Relaxed structures: Ga4TiO8

Shear strain was applied to Ga4TiO8 between [001] and [010]. The strain is the decrease of the right angle between them, in hundredths of a radian. Indices refer to the conventional cell of the ordered crystal (C2/m). Only the atoms relaxed in the strained cells.

Ga4TiO8 (C2/m), relaxed in r2SCAN (VASP):
{"group": "C2/m", "cell": {"a": 12.262, "b": 3.032, "c": 9.517, "beta": 124.3}, "sites": [["Ga", "4i", 0.0358, 0.5, 0.7125], ["Ga", "4i", 0.2402, 0, 0.6361], ["O", "4i", 0.0573, 0.5, 0.9209], ["O", "4i", 0.1076, 0, 0.6889], ["O", "4i", 0.1455, 0.5, 0.4596], ["O", "4i", 0.1654, 0, 0.2201], ["Ti", "2a", 0, 0, 0]]}

Ga4TiO8 (C2/m), relaxed in PBEsol (VASP):
{"group": "C2/m", "cell": {"a": 12.281, "b": 3.026, "c": 9.502, "beta": 124.26}, "sites": [["Ga", "4i", 0.0351, 0.5, 0.712], ["Ga", "4i", 0.2404, 0, 0.6369], ["O", "4i", 0.0564, 0.5, 0.9206], ["O", "4i", 0.1076, 0, 0.6896], ["O", "4i", 0.1458, 0.5, 0.4599], ["O", "4i", 0.1654, 0, 0.2194], ["Ti", "2a", 0, 0, 0]]}

Ga4TiO8 (C2/m), relaxed in SG4 (VASP):
{"group": "C2/m", "cell": {"a": 12.279, "b": 3.024, "c": 9.495, "beta": 124.17}, "sites": [["Ga", "4i", 0.0346, 0.5, 0.7114], ["Ga", "4i", 0.2406, 0, 0.6371], ["O", "4i", 0.0564, 0.5, 0.9204], ["O", "4i", 0.1075, 0, 0.6894], ["O", "4i", 0.1459, 0.5, 0.4602], ["O", "4i", 0.1653, 0, 0.2192], ["Ti", "2a", 0, 0, 0]]}

Ga4TiO8 (C2/m), +1.5% shear strain between [001] and [010], relaxed in r2SCAN (VASP):
{"group": "P-1", "cell": {"a": 3.032, "b": 6.303, "c": 8.026, "alpha": 92.96, "beta": 100.23, "gamma": 103.43}, "sites": [["Ga", "2i", 0.1743, 0.6408, 0.7125], ["Ga", "2i", 0.3973, 0.1557, 0.6361], ["O", "2i", 0.0549, 0.8893, 0.2201], ["O", "2i", 0.1861, 0.8315, 0.5405], ["O", "2i", 0.3673, 0.8063, 0.9209], ["O", "2i", 0.4178, 0.5264, 0.3111], ["Ti", "1a", 0, 0, 0]]}

Ga4TiO8 (C2/m), +1.5% shear strain between [001] and [010], relaxed in PBEsol (VASP):
{"group": "P-1", "cell": {"a": 3.026, "b": 6.312, "c": 8.019, "alpha": 93.15, "beta": 100.22, "gamma": 103.38}, "sites": [["Ga", "2i", 0.1766, 0.6418, 0.712], ["Ga", "2i", 0.3982, 0.1562, 0.6369], ["O", "2i", 0.0537, 0.8884, 0.2193], ["O", "2i", 0.186, 0.8316, 0.5401], ["O", "2i", 0.3683, 0.8077, 0.9205], ["O", "2i", 0.4153, 0.5257, 0.3104], ["Ti", "1a", 0, 0, 0]]}

Ga4TiO8 (C2/m), +4.5% shear strain between [001] and [010], relaxed in r2SCAN (VASP):
{"group": "P-1", "cell": {"a": 3.033, "b": 6.279, "c": 7.993, "alpha": 93.47, "beta": 98.95, "gamma": 102.52}, "sites": [["Ga", "2i", 0.1739, 0.6409, 0.7124], ["Ga", "2i", 0.4026, 0.1558, 0.6366], ["O", "2i", 0.0527, 0.8884, 0.2197], ["O", "2i", 0.1874, 0.832, 0.5409], ["O", "2i", 0.3752, 0.8065, 0.9205], ["O", "2i", 0.4121, 0.5263, 0.3113], ["Ti", "1a", 0, 0, 0]]}

Ga4TiO8 (C2/m), +4.5% shear strain between [001] and [010], relaxed in PBEsol (VASP):
{"group": "P-1", "cell": {"a": 3.027, "b": 6.287, "c": 7.986, "alpha": 93.66, "beta": 98.94, "gamma": 102.47}, "sites": [["Ga", "2i", 0.1759, 0.6419, 0.7118], ["Ga", "2i", 0.4022, 0.1563, 0.6373], ["O", "2i", 0.0525, 0.8875, 0.2189], ["O", "2i", 0.1867, 0.8321, 0.5404], ["O", "2i", 0.3765, 0.808, 0.9201], ["O", "2i", 0.4098, 0.5255, 0.3105], ["Ti", "1a", 0, 0, 0]]}

Ga4TiO8 (C2/m), +4.5% shear strain between [001] and [010], relaxed in SG4 (VASP):
{"group": "P-1", "cell": {"a": 3.025, "b": 6.286, "c": 7.991, "alpha": 93.77, "beta": 98.93, "gamma": 102.47}, "sites": [["Ga", "2i", 0.1757, 0.6423, 0.7112], ["Ga", "2i", 0.4022, 0.156, 0.6376], ["O", "2i", 0.0524, 0.8874, 0.2187], ["O", "2i", 0.1865, 0.8321, 0.5402], ["O", "2i", 0.3764, 0.8079, 0.9199], ["O", "2i", 0.4098, 0.5253, 0.3107], ["Ti", "1a", 0, 0, 0]]}
